Crystal record: NbWAl2N4 (P3m1)

This crystal was modelled from WAlN2 (P3m1; itself made from WN by substitution) by making a 2 + 2 superlattice of W and Mo (0001) planes (on the ordered crystal's own axes), then replacing Mo by Nb.

Method
VASP relaxed the cell in PBEsol, with PBE PAW potentials (N, Al, Nb_sv, W_sv), a 520 eV cutoff, Gaussian smearing of 0.1 eV. A copy was also relaxed with the machine-learned potential PET-MAD-S 1.6.

Computing times, on virtual CPUs of a shared server
Method | k-points | One run
PBEsol (VASP) | 12×12×2 | 3.4 min on 4 CPUs
PET-MAD-S 1.6 | n/a | under 1 s on 1 CPU
One run is the wall time to compute the 16-atom cell from scratch, at fixed geometry with those k-points, plus any analysis of its bands, orbitals and charges, which differs between methods.

The density of states is a broadened average over interpolated bands, and can be 20% or more from the value at the Fermi level itself.

Structure
The crystal is trigonal, P3m1 (No. 156), with a = 3.042 Å, c = 22.765 Å. Its sites are N 1c (2/3, 1/3, 0.0114), 1c (2/3, 1/3, 0.2616), 1c (2/3, 1/3, 0.5099), 1c (2/3, 1/3, 0.7607), 1b (1/3, 2/3, 0.1228), 1b (1/3, 2/3, 0.3726), 1b (1/3, 2/3, 0.6188), 1b (1/3, 2/3, 0.8706); Al 1c (2/3, 1/3, 0.0933), 1c (2/3, 1/3, 0.3442), 1c (2/3, 1/3, 0.5951), 1c (2/3, 1/3, 0.8433); Nb 1b (1/3, 2/3, 0.2131), 1b (1/3, 2/3, 0.4641); W 1b (1/3, 2/3, 0.7090), 1b (1/3, 2/3, 0.9595).

Stability
At 0 K, PET-MAD-S 1.6 finds no imaginary vibration in a supercell of 64 atoms.

Properties
Property | Method and value
Formation energy (eV/atom) | PBEsol gives −0.852, PET-MAD-S 1.6 gives −0.958
Volume per atom (Å³) | PBEsol gives 11.40, PET-MAD-S 1.6 gives 11.43
Bulk modulus (GPa) | PET-MAD-S 1.6 gives 234
Density of states within 0.4 eV of E_F (states/eV per atom) | PBEsol gives 0.55

It has no band gap in PBEsol, and the states at the Fermi level are mainly W d, Nb d and N p.